Relaxed structures: CsAgF2

In CsAgF2, every Ag atom was replaced by Cu or Au. Each began in the structure of CsAgF2, and the atoms and the lattice relaxed within its symmetry.

CsAgF2 (R-3m), unstable to distortion according to a learned potential, relaxed in PBEsol+U (VASP):
{"group": "R-3m", "cell": {"a": 3.893, "c": 17.343}, "sites": [["Ag", "3a", 0, 0, 0], ["Cs", "3b", 0, 0, 0.5], ["F", "6c", 0, 0, 0.2715]]}

CsAgF2 (R-3m), unstable to distortion according to a learned potential, relaxed in PBE+D3(BJ) (CP2K):
{"group": "R-3m", "cell": {"a": 3.963, "c": 17.96}, "sites": [["Ag", "3a", 0, 0, 0], ["Cs", "3b", 0, 0, 0.5], ["F", "6c", 0, 0, 0.2697]]}

CsCuF2 (R-3m), unstable to distortion according to a learned potential, relaxed in PBE (GPAW):
{"group": "R-3m", "cell": {"a": 3.78, "c": 17.633}, "sites": [["Cs", "3b", 0, 0, 0.5], ["Cu", "3a", 0, 0, 0], ["F", "6c", 0, 0, 0.2784]]}

CsCuF2 (R-3m), unstable to distortion according to a learned potential, relaxed in PBEsol+U (VASP):
{"group": "R-3m", "cell": {"a": 3.65, "c": 17.269}, "sites": [["Cs", "3b", 0, 0, 0.5], ["Cu", "3a", 0, 0, 0], ["F", "6c", 0, 0, 0.2786]]}

CsCuF2 (R-3m), unstable to distortion according to a learned potential, relaxed in PBE+D3(BJ) (CP2K):
{"group": "R-3m", "cell": {"a": 3.785, "c": 17.157}, "sites": [["Cs", "3b", 0, 0, 0.5], ["Cu", "3a", 0, 0, 0], ["F", "6c", 0, 0, 0.2808]]}

CsAuF2 (R-3m), unstable to distortion according to a learned potential, relaxed in PBEsol+U (VASP):
{"group": "R-3m", "cell": {"a": 4.048, "c": 16.019}, "sites": [["Au", "3a", 0, 0, 0], ["Cs", "3b", 0, 0, 0.5], ["F", "6c", 0, 0, 0.2775]]}

CsAuF2 (R-3m), unstable to distortion according to a learned potential, relaxed in PBE+D3(BJ) (CP2K):
{"group": "R-3m", "cell": {"a": 4.107, "c": 16.716}, "sites": [["Au", "3a", 0, 0, 0], ["Cs", "3b", 0, 0, 0.5], ["F", "6c", 0, 0, 0.2753]]}

CsAuF2 (R-3m), held on the lattice of CsAgF2, relaxed in PBE (GPAW):
{"group": "R-3m", "cell": {"a": 3.973, "c": 18.334}, "sites": [["Au", "3a", 0, 0, 0], ["Cs", "3b", 0, 0, 0.5], ["F", "6c", 0, 0, 0.2697]]}

CsAuF2 (R-3m), held on the lattice of CsAgF2, relaxed in PBEsol+U (VASP):
{"group": "R-3m", "cell": {"a": 3.894, "c": 17.336}, "sites": [["Au", "3a", 0, 0, 0], ["Cs", "3b", 0, 0, 0.5], ["F", "6c", 0, 0, 0.2729]]}

CsAuF2 (R-3m), held on the lattice of CsAgF2, relaxed in PBE+D3(BJ) (CP2K):
{"group": "R-3m", "cell": {"a": 3.963, "c": 17.961}, "sites": [["Au", "3a", 0, 0, 0], ["Cs", "3b", 0, 0, 0.5], ["F", "6c", 0, 0, 0.2714]]}
